Orthorhombic AuCu2Sn from first principles

The starting structure is that of Cu3Sn (P6_3/mmc), with 1/3 of the Cu replaced by Au in one ordered arrangement.

How was it computed?
PBEsol: plane-wave DFT (VASP), gave the structure
PET-OMAD-S: machine-learned potential, relaxed for itself

Computing times, on virtual CPUs of a shared server
Method | k-points | One run
PBEsol (VASP) | 8×8×8 | 3.4 min on 2 CPUs
PET-OMAD-S | n/a | under 1 s on 1 CPU
One run is the wall time to compute the 8-atom cell from scratch, at fixed geometry with those k-points, plus any analysis of its bands, orbitals and charges, which differs between methods.

The density of states is a broadened average over interpolated bands, and can be 20% or more from the value at the Fermi level itself.

Where are the atoms?
data_AuCu2Sn
_symmetry_space_group_name_H-M 'Cmcm'
_symmetry_Int_Tables_number 63
_cell_length_a 5.834
_cell_length_b 9.624
_cell_length_c 4.409
_cell_angle_alpha 90
_cell_angle_beta 90
_cell_angle_gamma 90
loop_
_atom_site_label
_atom_site_fract_x
_atom_site_fract_y
_atom_site_fract_z
Cu1 0.2731 0.4218 0.25
Sn1 0 0.6523 0.25
Au1 0 0.1678 0.25

What does the calculation predict?
Property | PBEsol | PET-OMAD-S
Formation energy (eV/atom) | −0.055 | −0.047
Volume per atom (Å³) | 15.47 | 15.50
Bulk modulus (GPa) | n/a | 107
Density of states at E_F (states/eV per atom) | 0.27 | n/a

It has no band gap in PBEsol.

What is known of its stability?
At 0 K, PET-OMAD-S finds no imaginary vibration in a supercell of 64 atoms.